Relaxed structures: Zr3Pd2Ni2Bi2Sb2

In Zr3Pd2Ni2Bi2Sb2, every Sb atom was replaced by P or As. Each began in the structure of Zr3Pd2Ni2Bi2Sb2, and the atoms and the lattice relaxed within its symmetry.

Zr3Pd2Ni2Bi2Sb2 (Pm), relaxed in r2SCAN (VASP):
{"group": "Pm", "cell": {"a": 7.09, "b": 4.24, "c": 7.651, "beta": 91.75}, "sites": [["Bi", "1a", 0.2593, 0, 0.3357], ["Bi", "1a", 0.8299, 0, 0.6224], ["Ni", "1a", 0.6391, 0, 0.3138], ["Ni", "1b", 0.4342, 0.5, 0.1977], ["Pd", "1a", 0.2364, 0, 0.6857], ["Pd", "1b", 0.7731, 0.5, 0.8415], ["Sb", "1b", 0.2606, 0.5, 0.89], ["Sb", "1b", 0.7919, 0.5, 0.1981], ["Zr", "1a", 0.0072, 0, 0.0217], ["Zr", "1a", 0.5455, 0, 0.9766], ["Zr", "1b", 0.5035, 0.5, 0.5482]]}

Zr3Pd2Ni2Bi2Sb2 (Pm), relaxed in PBEsol (VASP):
{"group": "Pm", "cell": {"a": 6.951, "b": 4.22, "c": 7.606, "beta": 91.66}, "sites": [["Bi", "1a", 0.2551, 0, 0.3366], ["Bi", "1a", 0.8324, 0, 0.6213], ["Ni", "1a", 0.6385, 0, 0.3129], ["Ni", "1b", 0.4291, 0.5, 0.1965], ["Pd", "1a", 0.2376, 0, 0.6852], ["Pd", "1b", 0.7808, 0.5, 0.8426], ["Sb", "1b", 0.2578, 0.5, 0.8881], ["Sb", "1b", 0.7932, 0.5, 0.2008], ["Zr", "1a", 0.0074, 0, 0.0223], ["Zr", "1a", 0.544, 0, 0.9747], ["Zr", "1b", 0.5047, 0.5, 0.5504]]}

Zr3Pd2Ni2Bi2P2 (Pm), relaxed in PBEsol (VASP):
{"group": "Pm", "cell": {"a": 6.728, "b": 3.809, "c": 7.683, "beta": 93.79}, "sites": [["Bi", "1a", 0.2517, 0, 0.6235], ["Bi", "1a", 0.813, 0, 0.4146], ["Ni", "1a", 0.6462, 0, 0.7217], ["Ni", "1b", 0.4073, 0.5, 0.8278], ["P", "1b", 0.2774, 0.5, 0.0938], ["P", "1b", 0.7495, 0.5, 0.8556], ["Pd", "1a", 0.1869, 0, 0.2671], ["Pd", "1b", 0.8803, 0.5, 0.1633], ["Zr", "1a", 0.0273, 0, 0.9224], ["Zr", "1a", 0.5539, 0, 0.059], ["Zr", "1b", 0.487, 0.5, 0.4198]]}

Zr3Pd2Ni2Bi2As2 (Pm), relaxed in PBEsol (VASP):
{"group": "Pm", "cell": {"a": 6.776, "b": 3.917, "c": 7.724, "beta": 93.1}, "sites": [["As", "1b", 0.2808, 0.5, 0.0967], ["As", "1b", 0.7634, 0.5, 0.8437], ["Bi", "1a", 0.2449, 0, 0.6302], ["Bi", "1a", 0.8036, 0, 0.4059], ["Ni", "1a", 0.6392, 0, 0.7104], ["Ni", "1b", 0.4122, 0.5, 0.8147], ["Pd", "1a", 0.1859, 0, 0.2813], ["Pd", "1b", 0.8754, 0.5, 0.169], ["Zr", "1a", 0.0318, 0, 0.9351], ["Zr", "1a", 0.5577, 0, 0.051], ["Zr", "1b", 0.4857, 0.5, 0.4306]]}

Zr3Pd2Ni2Bi2As2 (Pm), held on the lattice of Zr3Pd2Ni2Bi2Sb2, relaxed in r2SCAN (VASP):
{"group": "Pm", "cell": {"a": 7.089, "b": 4.24, "c": 7.652, "beta": 91.76}, "sites": [["As", "1b", 0.2615, 0.5, 0.9068], ["As", "1b", 0.7744, 0.5, 0.1724], ["Bi", "1a", 0.2671, 0, 0.3428], ["Bi", "1a", 0.8288, 0, 0.615], ["Ni", "1a", 0.6525, 0, 0.2929], ["Ni", "1b", 0.442, 0.5, 0.1955], ["Pd", "1a", 0.2407, 0, 0.7039], ["Pd", "1b", 0.7798, 0.5, 0.8398], ["Zr", "1a", 0.0028, 0, 0.0298], ["Zr", "1a", 0.5362, 0, 0.9694], ["Zr", "1b", 0.4947, 0.5, 0.563]]}

Zr3Pd2Ni2Bi2As2 (Pm), held on the lattice of Zr3Pd2Ni2Bi2Sb2, relaxed in PBEsol (VASP):
{"group": "Pm", "cell": {"a": 6.951, "b": 4.22, "c": 7.605, "beta": 91.66}, "sites": [["As", "1b", 0.26, 0.5, 0.9026], ["As", "1b", 0.7747, 0.5, 0.1748], ["Bi", "1a", 0.2639, 0, 0.3446], ["Bi", "1a", 0.8306, 0, 0.6143], ["Ni", "1a", 0.6528, 0, 0.2937], ["Ni", "1b", 0.4355, 0.5, 0.1928], ["Pd", "1a", 0.2373, 0, 0.7034], ["Pd", "1b", 0.7872, 0.5, 0.841], ["Zr", "1a", 0.0062, 0, 0.0308], ["Zr", "1a", 0.5366, 0, 0.9677], ["Zr", "1b", 0.4956, 0.5, 0.5656]]}
